Mn2Co3Si (Cmmm)

The starting structure is a calculated one from the Alexandria database (agm005707890).

Structure relaxed by PBEsol in the program Quantum ESPRESSO. Also run on that structure: BEEF-vdW (VASP). Relaxed separately: the machine-learned potential SevenNet-0.

Computing times, on virtual CPUs of a shared Intel Xeon server
Method | k-points | One run
PBEsol (Quantum ESPRESSO) | 8×8×6 | 9.5 min on 16 CPUs
BEEF-vdW (VASP) | 8×8×6 | not given
r2SCAN (Quantum ESPRESSO) | 8×8×6 | 38 min on 16 CPUs
SevenNet-0 | n/a | under 1 s on 1 CPU
PBEsol+DMFT (w2dynamics) | 10×6×10 | not given
One run is the wall time to compute the 12-atom cell from scratch, at fixed geometry with those k-points, plus any analysis of its bands, orbitals and charges, which differs between methods. DMFT's k-points and times are for primitive cells, which can have fewer atoms, and one run covers its bands and all the iterations of its loop.

The formation energy's elemental references include antiferromagnetic fcc Mn. BEEF-vdW is a GGA with nonlocal correlation for dispersion forces, fitted with surface chemistry in mind. The density of states is a broadened average over interpolated bands, and can be 20% or more from the value at the Fermi level itself. The spins were started parallel, and another order may lie lower.

data_Mn2Co3Si
_symmetry_space_group_name_H-M 'Cmmm'
_symmetry_Int_Tables_number 65
_cell_length_a 3.947
_cell_length_b 11.91
_cell_length_c 5.563
_cell_angle_alpha 90
_cell_angle_beta 90
_cell_angle_gamma 90
loop_
_atom_site_label
_atom_site_fract_x
_atom_site_fract_y
_atom_site_fract_z
Si1 0 0.3391 0.5
Mn1 0 0 0
Mn2 0 0 0.5
Mn3 0 0.3335 0
Co1 0 0.5 0.252
Co2 0 0.1699 0.2599

Property | PBEsol | SevenNet-0 | BEEF-vdW
Formation energy (eV/atom) | −0.256 | −0.273 | n/a
Spin moment per atom (μB) | 1.50 | n/a | 1.50
Volume per atom (Å³) | 10.90 | 11.46 | n/a
Density of states within 0.4 eV of E_F (states/eV per atom) | 0.58 | n/a | 0.53

It has no band gap in PBEsol, and the states at the Fermi level are mainly Mn d and Co d. Dynamical mean-field theory (PBEsol+DMFT in w2dynamics; U = 7.3 eV and J = 0.88 eV on Co d; U = 6 eV and J = 0.76 eV on Mn d) describes the paramagnet at 600 K. Such results depend on U and J. The paramagnet is a bad metal, in which d electrons of Mn scatter too strongly to form quasiparticles, so it has no mass enhancement. It has unscreened d moments of up to 3.4 μB.

At 0 K, SevenNet-0 finds it unstable, with imaginary vibration at the zone centre (down to 42i cm⁻¹).